Relaxed structures: UPb2TeO8

Films of UPb2TeO8 with (001) faces were cut to different thicknesses. Each has the bulk's composition, and bare surfaces. The in-plane lattice was held at the bulk's, and all atoms relaxed.

UPb2TeO8 (P21/c), relaxed in LDA+U:
{"group": "P2_1/c", "cell": {"a": 5.653, "b": 7.725, "c": 7.88, "beta": 90.94}, "sites": [["O", "4e", 0.1145, 0.0288, 0.7328], ["O", "4e", 0.1381, 0.7303, 0.9962], ["O", "4e", 0.2984, 0.0661, 0.0685], ["O", "4e", 0.2995, 0.0874, 0.4317], ["Pb", "4e", 0.4997, 0.1664, 0.6881], ["Te", "2c", 0, 0, 0.5], ["U", "2a", 0, 0, 0]]}

The (001) surface of UPb2TeO8 (P21/c), 4.0 Å film, relaxed in HSE06:
12
Lattice="5.7992 0 0 0 7.835 0 0 0 16.715" pbc="T T F"
O 0.699 0.067 6.603
Pb 2.73 0.992 6.82
O 1.527 3.518 7.441
O 4.097 7.197 7.817
O 5.246 1.914 8.222
Te 0.056 0 8.357
U 0.056 3.918 8.357
O 0.664 5.921 8.493
O 1.814 0.638 8.898
O 4.383 4.317 9.274
Pb 3.181 6.843 9.895
O 5.211 7.768 10.112

The (001) surface of UPb2TeO8 (P21/c), 4.0 Å film, relaxed in PBEsol:
12
Lattice="5.739 0 0 0 7.7782 0 0 0 16.715" pbc="T T F"
O 0.674 0.13 6.583
Pb 2.719 1.064 6.84
O 1.546 3.395 7.429
O 4.046 7.1 7.794
O 5.103 1.934 8.273
Te 0.055 0 8.357
U 0.055 3.889 8.357
O 0.746 5.845 8.442
O 1.803 0.678 8.921
O 4.303 4.383 9.286
Pb 3.13 6.714 9.875
O 5.175 7.648 10.132

The (001) surface of UPb2TeO8 (P21/c), 4.0 Å film, relaxed in r2SCAN:
12
Lattice="5.7699 0 0 0 7.8081 0 0 0 16.715" pbc="T T F"
O 0.672 0.114 6.591
Pb 2.726 1.032 6.818
O 1.544 3.43 7.44
O 4.072 7.147 7.815
O 5.157 1.921 8.263
Te 0.055 0 8.357
U 0.055 3.904 8.357
O 0.724 5.888 8.452
O 1.809 0.661 8.9
O 4.336 4.378 9.275
Pb 3.154 6.776 9.897
O 5.209 7.694 10.124

The (001) surface of UPb2TeO8 (P21/c), 4.0 Å film, relaxed in LDA+U:
12
Lattice="5.6534 0 0 0 7.7254 0 0 0 16.715" pbc="T T F"
O 0.687 0.109 6.6
Pb 2.723 1.024 6.848
O 1.537 3.383 7.466
O 3.976 7.017 7.797
O 4.992 1.883 8.234
Te 0.054 0 8.357
U 0.054 3.863 8.357
O 0.77 5.842 8.481
O 1.786 0.709 8.918
O 4.225 4.343 9.249
Pb 3.039 6.701 9.867
O 5.075 7.617 10.115

The (001) surface of UPb2TeO8 (P21/c), 4.0 Å film, relaxed in r2SCAN+rVV10:
12
Lattice="5.7178 0 0 0 7.7645 0 0 0 16.715" pbc="T T F"
O 0.664 0.105 6.59
Pb 2.721 1.021 6.807
O 1.533 3.406 7.424
O 4.029 7.077 7.82
O 5.08 1.907 8.248
Te 0.055 0 8.357
U 0.055 3.882 8.357
O 0.748 5.857 8.467
O 1.798 0.687 8.895
O 4.295 4.359 9.291
Pb 3.107 6.744 9.908
O 5.163 7.66 10.125

The (001) surface of UPb2TeO8 (P21/c), 7.9 Å film, relaxed in HSE06:
24
Lattice="5.7992 0 0 0 7.835 0 0 0 20.6829" pbc="T T F"
O 0.667 0.221 6.527
Pb 2.725 1.096 6.819
O 1.686 3.437 7.82
O 4.085 7.25 7.775
Te 0.026 0.032 8.272
O 5.165 1.872 8.316
O 0.684 6.021 8.4
U 0.089 3.919 8.468
O 1.772 0.617 8.866
O 4.218 4.383 8.926
Pb 2.969 6.574 9.71
O 5.194 7.672 10.129
O 0.772 3.755 10.554
Pb 2.997 2.657 10.972
O 1.748 0.465 11.757
O 4.194 4.534 11.817
U 0.078 0.002 12.215
O 5.282 2.104 12.283
Te 0.141 3.949 12.411
O 0.801 5.789 12.367
O 1.881 3.332 12.908
O 4.28 7.355 12.863
Pb 3.241 5.013 13.864
O 5.299 4.138 14.156

The (001) surface of UPb2TeO8 (P21/c), 7.9 Å film, relaxed in PBEsol:
24
Lattice="5.739 0 0 0 7.7782 0 0 0 20.6829" pbc="T T F"
O 0.628 0.253 6.561
Pb 2.708 1.125 6.873
O 1.645 3.347 7.707
O 4.021 7.158 7.836
Te 0.016 0.037 8.326
O 5.022 1.889 8.395
U 0.046 3.902 8.42
O 0.719 5.948 8.437
O 1.756 0.659 8.935
O 4.088 4.403 8.929
Pb 2.935 6.465 9.831
O 5.134 7.594 10.212
O 0.77 3.705 10.471
Pb 2.969 2.576 10.851
O 4.148 4.548 11.747
O 1.817 0.514 11.754
O 5.185 2.058 12.246
U 0.119 0.013 12.262
O 0.882 5.778 12.288
Te 0.149 3.926 12.357
O 1.883 3.269 12.847
O 4.259 7.236 12.976
Pb 3.196 5.014 13.81
O 5.277 4.142 14.122

The (001) surface of UPb2TeO8 (P21/c), 7.9 Å film, relaxed in r2SCAN:
24
Lattice="5.7699 0 0 0 7.8081 0 0 0 20.6829" pbc="T T F"
O 0.622 0.247 6.559
Pb 2.707 1.108 6.849
O 1.651 3.375 7.73
O 4.044 7.204 7.832
Te 0.01 0.036 8.316
O 5.07 1.879 8.379
U 0.05 3.915 8.421
O 0.7 5.989 8.422
O 1.751 0.643 8.91
O 4.128 4.41 8.914
Pb 2.948 6.507 9.805
O 5.169 7.63 10.187
O 0.767 3.726 10.495
Pb 2.988 2.603 10.878
O 1.808 0.506 11.769
O 4.185 4.547 11.773
U 0.116 0.011 12.262
O 5.236 2.085 12.261
O 0.866 5.783 12.304
Te 0.156 3.94 12.367
O 1.892 3.3 12.851
O 4.285 7.279 12.953
Pb 3.229 5.013 13.834
O 5.314 4.151 14.124

The (001) surface of UPb2TeO8 (P21/c), 7.9 Å film, relaxed in LDA+U:
24
Lattice="5.6534 0 0 0 7.7254 0 0 0 20.6829" pbc="T T F"
O 0.647 0.268 6.598
Pb 2.728 1.098 6.922
O 1.673 3.337 7.804
O 3.97 7.075 7.855
Te 0.032 0.036 8.344
O 4.918 1.847 8.402
U 0.063 3.874 8.433
O 0.761 5.938 8.459
O 4.051 4.374 8.948
O 1.75 0.678 8.966
Pb 2.873 6.423 9.848
O 5.054 7.542 10.21
O 0.762 3.68 10.473
Pb 2.943 2.56 10.834
O 1.766 0.511 11.735
O 4.066 4.541 11.717
O 5.056 2.075 12.224
U 0.1 0.011 12.25
Te 0.131 3.898 12.339
O 0.898 5.71 12.28
O 1.847 3.212 12.827
O 4.144 7.199 12.879
Pb 3.088 4.961 13.761
O 5.169 4.131 14.085

The (001) surface of UPb2TeO8 (P21/c), 7.9 Å film, relaxed in r2SCAN+rVV10:
24
Lattice="5.7178 0 0 0 7.7645 0 0 0 20.6829" pbc="T T F"
O 0.609 0.252 6.582
Pb 2.701 1.095 6.864
O 1.638 3.351 7.715
O 4.001 7.142 7.861
Te 0.008 0.039 8.341
O 4.992 1.871 8.403
U 0.04 3.9 8.408
O 0.717 5.958 8.447
O 1.739 0.665 8.934
O 4.07 4.395 8.915
Pb 2.909 6.45 9.855
O 5.121 7.587 10.212
O 0.761 3.705 10.471
Pb 2.973 2.567 10.828
O 4.144 4.547 11.749
O 1.812 0.513 11.767
O 5.166 2.076 12.236
U 0.124 0.017 12.275
Te 0.156 3.922 12.342
O 0.891 5.753 12.28
O 1.881 3.259 12.822
O 4.245 7.234 12.968
Pb 3.181 4.978 13.819
O 5.273 4.134 14.101

The (001) surface of UPb2TeO8 (P21/c), 11.9 Å film, relaxed in HSE06:
36
Lattice="5.7992 0 0 0 7.835 0 0 0 24.6507" pbc="T T F"
O 0.693 0.226 6.568
Pb 2.75 1.095 6.833
O 1.673 3.452 7.756
O 4.115 7.263 7.807
Te 0.055 0.048 8.317
O 5.178 1.888 8.328
U 0.08 3.942 8.41
O 0.708 6.03 8.425
O 1.808 0.645 8.897
O 4.21 4.404 8.889
Pb 3.024 6.599 9.741
O 5.239 7.692 10.163
O 0.741 3.711 10.492
Pb 2.99 2.624 10.905
O 1.783 0.486 11.846
O 4.19 4.54 11.8
U 0.111 0 12.325
O 5.189 2.129 12.289
Te 0.111 3.918 12.325
O 0.832 5.706 12.362
O 4.239 7.349 12.805
O 1.831 3.295 12.851
Pb 3.032 5.211 13.746
O 5.281 4.124 14.158
O 0.783 0.143 14.487
Pb 2.998 1.236 14.909
O 1.812 3.431 15.761
O 4.214 7.191 15.754
O 5.313 1.805 16.226
U 0.143 3.893 16.241
O 0.843 5.947 16.323
Te 0.167 7.787 16.334
O 1.907 0.572 16.844
O 4.349 4.383 16.895
Pb 3.272 6.74 17.817
O 5.328 7.609 18.083

The (001) surface of UPb2TeO8 (P21/c), 11.9 Å film, relaxed in PBEsol:
36
Lattice="5.739 0 0 0 7.7782 0 0 0 24.6507" pbc="T T F"
O 0.646 0.242 6.575
Pb 2.721 1.124 6.876
O 1.633 3.354 7.695
O 4.034 7.16 7.843
Te 0.03 0.041 8.34
O 5.026 1.895 8.382
U 0.034 3.911 8.405
O 0.726 5.947 8.458
O 1.773 0.673 8.944
O 4.082 4.408 8.945
Pb 2.964 6.496 9.851
O 5.153 7.614 10.216
O 0.728 3.659 10.46
Pb 2.949 2.561 10.841
O 1.812 0.524 11.796
O 4.132 4.543 11.801
U 0.11 0 12.325
O 5.086 2.084 12.31
Te 0.11 3.889 12.325
O 0.873 5.694 12.34
O 1.827 3.236 12.85
O 4.147 7.255 12.855
Pb 3.01 5.218 13.81
O 5.231 4.12 14.191
O 0.806 0.164 14.435
Pb 2.996 1.282 14.8
O 1.877 3.37 15.705
O 4.186 7.106 15.706
O 5.233 1.831 16.193
U 0.186 3.867 16.246
O 0.934 5.883 16.269
Te 0.191 7.737 16.31
O 1.926 0.618 16.808
O 4.326 4.424 16.956
Pb 3.238 6.654 17.774
O 5.313 7.536 18.076

The (001) surface of UPb2TeO8 (P21/c), 11.9 Å film, relaxed in r2SCAN:
36
Lattice="5.7699 0 0 0 7.8081 0 0 0 24.6507" pbc="T T F"
O 0.638 0.242 6.569
Pb 2.719 1.109 6.846
O 1.637 3.384 7.706
O 4.056 7.209 7.835
Te 0.023 0.042 8.327
O 5.072 1.887 8.366
U 0.036 3.926 8.394
O 0.707 5.99 8.433
O 1.768 0.658 8.915
O 4.12 4.418 8.913
Pb 2.976 6.535 9.816
O 5.188 7.646 10.19
O 0.722 3.683 10.473
Pb 2.961 2.585 10.856
O 1.807 0.516 11.81
O 4.165 4.546 11.806
U 0.111 0 12.325
O 5.133 2.109 12.305
Te 0.111 3.904 12.325
O 0.858 5.699 12.346
O 1.826 3.262 12.845
O 4.185 7.292 12.84
Pb 3.03 5.223 13.795
O 5.269 4.125 14.177
O 0.804 0.162 14.461
Pb 3.015 1.273 14.835
O 1.871 3.39 15.738
O 4.223 7.15 15.736
O 5.284 1.818 16.218
U 0.185 3.882 16.256
O 0.919 5.921 16.285
Te 0.199 7.766 16.323
O 1.935 0.599 16.816
O 4.354 4.425 16.944
Pb 3.272 6.699 17.804
O 5.354 7.566 18.082

The (001) surface of UPb2TeO8 (P21/c), 11.9 Å film, relaxed in LDA+U:
36
Lattice="5.6534 0 0 0 7.7254 0 0 0 24.6507" pbc="T T F"
O 0.655 0.258 6.626
Pb 2.73 1.099 6.935
O 1.65 3.348 7.799
O 3.971 7.08 7.872
Te 0.034 0.043 8.373
O 4.915 1.859 8.401
U 0.044 3.886 8.434
O 0.76 5.941 8.496
O 1.758 0.696 8.988
O 4.039 4.382 8.981
Pb 2.891 6.461 9.875
O 5.062 7.569 10.224
O 0.728 3.626 10.48
Pb 2.922 2.545 10.849
O 1.792 0.512 11.802
O 4.067 4.534 11.795
U 0.108 0 12.325
O 4.981 2.088 12.314
Te 0.108 3.863 12.325
O 0.89 5.637 12.337
O 4.078 7.213 12.848
O 1.804 3.191 12.855
Pb 2.948 5.18 13.802
O 5.142 4.1 14.171
O 0.809 0.156 14.427
Pb 2.979 1.264 14.776
O 1.831 3.343 15.67
O 4.112 7.03 15.663
O 5.111 1.784 16.154
U 0.173 3.839 16.216
O 0.956 5.867 16.25
Te 0.183 7.682 16.277
O 1.899 0.646 16.779
O 4.22 4.377 16.851
Pb 3.141 6.627 17.716
O 5.216 7.467 18.025

The (001) surface of UPb2TeO8 (P21/c), 11.9 Å film, relaxed in r2SCAN+rVV10:
36
Lattice="5.7178 0 0 0 7.7645 0 0 0 24.6507" pbc="T T F"
O 0.618 0.233 6.591
Pb 2.705 1.091 6.866
O 1.618 3.355 7.711
O 4.003 7.137 7.863
Te 0.011 0.038 8.35
O 4.985 1.872 8.384
U 0.02 3.903 8.401
O 0.713 5.953 8.471
O 1.744 0.672 8.938
O 4.056 4.395 8.936
Pb 2.924 6.479 9.871
O 5.125 7.608 10.21
O 0.709 3.646 10.472
Pb 2.942 2.556 10.833
O 1.805 0.519 11.801
O 4.123 4.539 11.806
U 0.11 0 12.325
O 5.062 2.095 12.321
Te 0.11 3.882 12.325
O 0.875 5.669 12.33
O 1.814 3.225 12.844
O 4.132 7.245 12.85
Pb 2.996 5.208 13.818
O 5.228 4.119 14.179
O 0.812 0.157 14.441
Pb 3.013 1.285 14.779
O 1.881 3.369 15.715
O 4.193 7.092 15.712
O 5.224 1.811 16.18
U 0.199 3.862 16.249
O 0.952 5.893 16.266
Te 0.209 7.726 16.301
O 1.934 0.627 16.788
O 4.319 4.409 16.94
Pb 3.232 6.673 17.784
O 5.319 7.531 18.059
